Computed properties of W5Mn3 (P4/mmm)

This crystal was derived from Ta5Mn3 (P4/mmm) by replacing Ta by W.

Method
VASP relaxed the cell in r2SCAN, with PBE PAW potentials (Mn_pv, W_sv), a 500 eV cutoff, Gaussian smearing of 0.1 eV. A copy was also relaxed with PBEsol (VASP) and the machine-learned potential PET-OMat-S.

Computing times, on virtual CPUs of a shared Intel Xeon server
Method | k-points | One run
r2SCAN (VASP) | 12×12×3 | not given
r2SCAN (GPAW) | 12×12×3 | 11 min on 8 CPUs
PBEsol (VASP) | 12×12×3 | not given
PET-OMat-S | n/a | under 1 s on 1 CPU
One run is the wall time to compute the 8-atom cell from scratch, at fixed geometry with those k-points, plus any analysis of its bands, orbitals and charges, which differs between methods.

r2SCAN tends to overstate a metal's moments. The formation energy's elemental references include antiferromagnetic fcc Mn. The density of states is a broadened average over interpolated bands, and can be 20% or more from the value at the Fermi level itself. The spins were started parallel, and another order may lie lower.

Structure
data_W5Mn3
_symmetry_space_group_name_H-M 'P4/mmm'
_symmetry_Int_Tables_number 123
_cell_length_a 3.109
_cell_length_b 3.109
_cell_length_c 12.075
_cell_angle_alpha 90
_cell_angle_beta 90
_cell_angle_gamma 90
loop_
_atom_site_label
_atom_site_fract_x
_atom_site_fract_y
_atom_site_fract_z
Mn1 0 0 0.5
Mn2 0.5 0.5 0.1214
W1 0 0 0
W2 0 0 0.2475
W3 0.5 0.5 0.376

Properties
Property | r2SCAN | PBEsol | PET-OMat-S
Formation energy (eV/atom) | 0.252 | 0.151 | 0.136
Spin moment per atom (μB) | 0.58 | 0.27 | n/a
Volume per atom (Å³) | 14.59 | 13.87 | 14.36
Bulk modulus (GPa) | n/a | n/a | 206
Density of states at E_F (states/eV per atom) | 0.96 | 1.21 | n/a

It has no band gap in r2SCAN, and the states at the Fermi level are mainly W d and Mn d.

Stability
At 0 K, PET-OMat-S finds no imaginary vibration in a supercell of 32 atoms. In r2SCAN it is unstable against its elements.